Relaxed structures: InGa5As6

One point defect at a time was put into InGa5As6: Ga vacancy (site 4 of 5); As vacancy (site 4 of 6). The perfect cell has 24 atoms. Its lattice was held, and the atoms relaxed.

InGa5As6 (P1), relaxed in r2SCAN (VASP):
24
Lattice="0 -4.0478 6.6751 0 -4.0478 -6.6751 10.5322 2.0239 0" pbc="T T T"
In 2.352 -4.047 -3.352
Ga 9.302 -4.044 -3.337
Ga 5.908 -2.027 -3.329
As 4.812 -4.05 -2.467
As 8.194 -2.021 -2.479
As 1.026 -6.071 -2.445
As 1.026 -2.023 -2.445
Ga 1.134 -6.072 -0.006
Ga 8.186 -6.072 0.011
Ga 4.722 -4.048 -0.002
Ga 1.134 -2.024 -0.006
Ga 8.186 -2.024 0.011
Ga 4.722 -0.001 -0.002
As 2.354 -4.048 0.705
As 2.354 0 0.705
As 5.859 -6.072 0.863
As 9.346 -4.048 0.859
As 5.859 -2.025 0.863
As 9.346 0 0.859
In 2.352 -4.047 3.323
Ga 9.302 -4.044 3.338
Ga 5.908 -2.027 3.346
As 4.812 -4.05 4.208
As 8.194 -2.021 4.196

InGa5As6 (P1), relaxed in PBE (GPAW):
24
Lattice="-0.0003 -4.115 6.7766 0.0003 -4.115 -6.7766 10.6981 2.0575 -0.0005" pbc="T T T"
In 2.391 -4.115 -3.404
Ga 9.454 -4.114 -3.39
Ga 6 -2.057 -3.381
As 1.056 -6.172 -2.486
As 4.877 -4.115 -2.509
As 1.056 -2.057 -2.486
As 8.324 -2.057 -2.516
Ga 1.149 -6.173 -0.002
Ga 8.313 -6.173 0.011
Ga 4.794 -4.115 -0.003
Ga 1.149 -2.058 -0.002
Ga 8.313 -2.058 0.011
Ga 4.794 0 -0.003
As 2.39 -4.116 0.726
As 2.39 -0.001 0.726
As 5.95 -6.173 0.874
As 9.491 -4.115 0.869
As 5.95 -2.058 0.874
As 9.491 0 0.869
In 2.391 -4.115 3.373
Ga 9.454 -4.114 3.387
Ga 6 -2.057 3.395
As 4.877 -4.115 4.268
As 8.324 -2.057 4.26

A neutral Ga vacancy (site 4 of 5) in InGa5As6 (P1), 24-atom cell, spin-polarized, relaxed in r2SCAN (VASP):
23
Lattice="0 -4.0478 6.6751 0 -4.0478 -6.6751 10.5322 2.0239 0" pbc="T T T"
In 2.489 -4.022 -3.337
Ga 9.254 -4.022 -3.33
As 4.991 -3.902 -2.501
As 0.998 -2.051 -2.452
As 7.994 -2.055 -2.485
As 1.039 -6.038 -2.447
Ga 1.13 -6.078 0.003
Ga 8.111 -6.08 0.026
Ga 4.757 -4.082 -0.042
Ga 1.111 -2.033 0
Ga 8.165 -2.034 -0.012
Ga 4.757 0.049 -0.044
As 2.367 -4.047 0.707
As 2.369 -0.012 0.699
As 9.326 -4.066 0.857
As 5.841 -2.015 0.871
As 9.32 -0.001 0.863
As 5.826 -6.061 0.973
In 2.419 -4.06 3.341
Ga 9.222 -4.109 3.336
Ga 5.877 -2.003 3.356
As 4.927 -4.125 4.164
As 8.193 -2.037 4.201

A neutral Ga vacancy (site 4 of 5) in InGa5As6 (P1), 24-atom cell, spin-polarized, relaxed in PBE (GPAW):
23
Lattice="-0.0003 -4.115 6.7766 0.0003 -4.115 -6.7766 10.6981 2.0575 -0.0005" pbc="T T T"
In 2.536 -4.092 -3.386
Ga 9.399 -4.081 -3.379
As 5.077 -3.95 -2.557
As 1.071 -6.137 -2.488
As 1.032 -2.089 -2.496
As 8.078 -2.086 -2.54
Ga 1.149 -6.172 0.008
Ga 8.228 -6.181 0.032
Ga 4.837 -4.166 -0.049
Ga 1.134 -2.063 0.001
Ga 8.286 -2.065 -0.024
Ga 4.838 0.064 -0.048
As 2.409 -4.111 0.728
As 2.41 -0.006 0.719
As 9.469 -4.13 0.865
As 5.926 -2.051 0.877
As 9.466 -0.002 0.871
As 5.917 -6.165 1.037
Ga 9.369 -4.186 3.388
In 2.458 -4.129 3.395
Ga 5.964 -2.042 3.406
As 5.005 -4.213 4.217
As 8.323 -2.072 4.266

A neutral As vacancy (site 4 of 6) in InGa5As6 (P1), 24-atom cell, relaxed in r2SCAN (VASP):
23
Lattice="0 -4.0478 6.6751 0 -4.0478 -6.6751 10.5322 2.0239 0" pbc="T T T"
Ga 9.303 -4.122 -3.362
In 2.3 -4.024 -3.428
Ga 5.937 -2.012 -2.943
As 1.025 -6.063 -2.456
As 4.793 -4.099 -2.539
As 8.28 -2.067 -2.45
As 1.016 -2.008 -2.45
Ga 4.624 -3.876 -0.094
Ga 1.093 -6.148 -0.004
Ga 1.151 -1.952 -0.004
Ga 7.795 -6.24 0.086
Ga 8.267 -2.115 0.063
Ga 5.067 0.341 0.051
As 2.501 0.038 0.645
As 2.303 -4.055 0.684
As 9.256 -4.229 0.842
As 5.889 -1.975 0.789
As 9.316 -0.013 0.847
Ga 5.988 -2.066 3.242
Ga 9.289 -4.054 3.307
In 2.339 -4.041 3.303
As 4.809 -3.995 4.19
As 8.189 -2.063 4.239

A neutral As vacancy (site 4 of 6) in InGa5As6 (P1), 24-atom cell, relaxed in PBE (GPAW):
23
Lattice="-0.0003 -4.115 6.7766 0.0003 -4.115 -6.7766 10.6981 2.0575 -0.0005" pbc="T T T"
In 2.326 -4.085 -3.482
Ga 9.449 -4.194 -3.422
Ga 6.03 -2.045 -2.949
As 4.854 -4.176 -2.591
As 1.051 -6.16 -2.503
As 8.423 -2.101 -2.482
As 1.043 -2.036 -2.492
Ga 4.692 -3.937 -0.105
Ga 1.116 -6.254 -0.005
Ga 1.176 -1.979 0
Ga 7.898 -6.345 0.095
Ga 8.405 -2.158 0.073
Ga 5.15 0.362 0.059
As 2.335 -4.123 0.7
As 2.547 0.04 0.662
As 9.405 -4.314 0.848
As 5.983 -2.004 0.788
As 9.463 -0.011 0.851
Ga 9.439 -4.118 3.349
Ga 6.086 -2.112 3.283
In 2.369 -4.105 3.35
As 4.865 -4.058 4.257
As 8.322 -2.099 4.308
